Relaxed structures: NbMnIrNi

A uniaxial stress strained NbMnIrNi along [100]. Positive strain is tensile. Indices refer to the conventional cell of the ordered crystal (Pmm2). The atoms and the rest of the lattice relaxed, so that the only stress is the imposed one.

NbMnIrNi (Pmm2), -1% uniaxial strain along [100], spin-polarized, relaxed in PBEsol (VASP):
{"group": "Pmm2", "cell": {"a": 2.702, "b": 3.707, "c": 5.348}, "sites": [["Ir", "1a", 0, 0, 0.9862], ["Mn", "1d", 0.5, 0.5, 0.7448], ["Nb", "1d", 0.5, 0.5, 0.2571], ["Ni", "1a", 0, 0, 0.5119]]}

NbMnIrNi (Pmm2), -0.5% uniaxial strain along [100], spin-polarized, relaxed in PBEsol (VASP):
{"group": "Pmm2", "cell": {"a": 2.716, "b": 3.698, "c": 5.351}, "sites": [["Ir", "1a", 0, 0, 0.9867], ["Mn", "1d", 0.5, 0.5, 0.7445], ["Nb", "1d", 0.5, 0.5, 0.2569], ["Ni", "1a", 0, 0, 0.5119]]}

NbMnIrNi (Pmm2), +0.5% uniaxial strain along [100], spin-polarized, relaxed in PBEsol (VASP):
{"group": "Pmm2", "cell": {"a": 2.743, "b": 3.678, "c": 5.355}, "sites": [["Ir", "1a", 0, 0, 0.9877], ["Mn", "1d", 0.5, 0.5, 0.7438], ["Nb", "1d", 0.5, 0.5, 0.2568], ["Ni", "1a", 0, 0, 0.5117]]}

NbMnIrNi (Pmm2), +1% uniaxial strain along [100], spin-polarized, relaxed in PBEsol (VASP):
{"group": "Pmm2", "cell": {"a": 2.757, "b": 3.669, "c": 5.356}, "sites": [["Ir", "1a", 0, 0, 0.9881], ["Mn", "1d", 0.5, 0.5, 0.7435], ["Nb", "1d", 0.5, 0.5, 0.2568], ["Ni", "1a", 0, 0, 0.5116]]}

NbMnIrNi (Pmm2), +1% uniaxial strain along [100], other dimensions held, spin-polarized, relaxed in PBEsol (VASP):
{"group": "Pmm2", "cell": {"a": 2.757, "b": 3.688, "c": 5.354}, "sites": [["Ir", "1a", 0, 0, 0.9884], ["Mn", "1d", 0.5, 0.5, 0.7438], ["Nb", "1d", 0.5, 0.5, 0.2564], ["Ni", "1a", 0, 0, 0.5114]]}
